Relaxed structures: Ti2VCN2

In Ti2VCN2, every Ti atom was replaced by Zr or Nb. Each began in the structure of Ti2VCN2, and the atoms and the lattice relaxed within its symmetry.

Zr2VCN2 (P-3m1), held on the lattice of Ti2VCN2, relaxed in PBE (VASP) (doubtful):
{"group": "P-3m1", "cell": {"a": 2.994, "c": 7.324}, "sites": [["C", "1b", 0, 0, 0.5], ["N", "2d", "1/3", "2/3", 0.1418], ["V", "1a", 0, 0, 0], ["Zr", "2d", "1/3", "2/3", 0.6797]]}
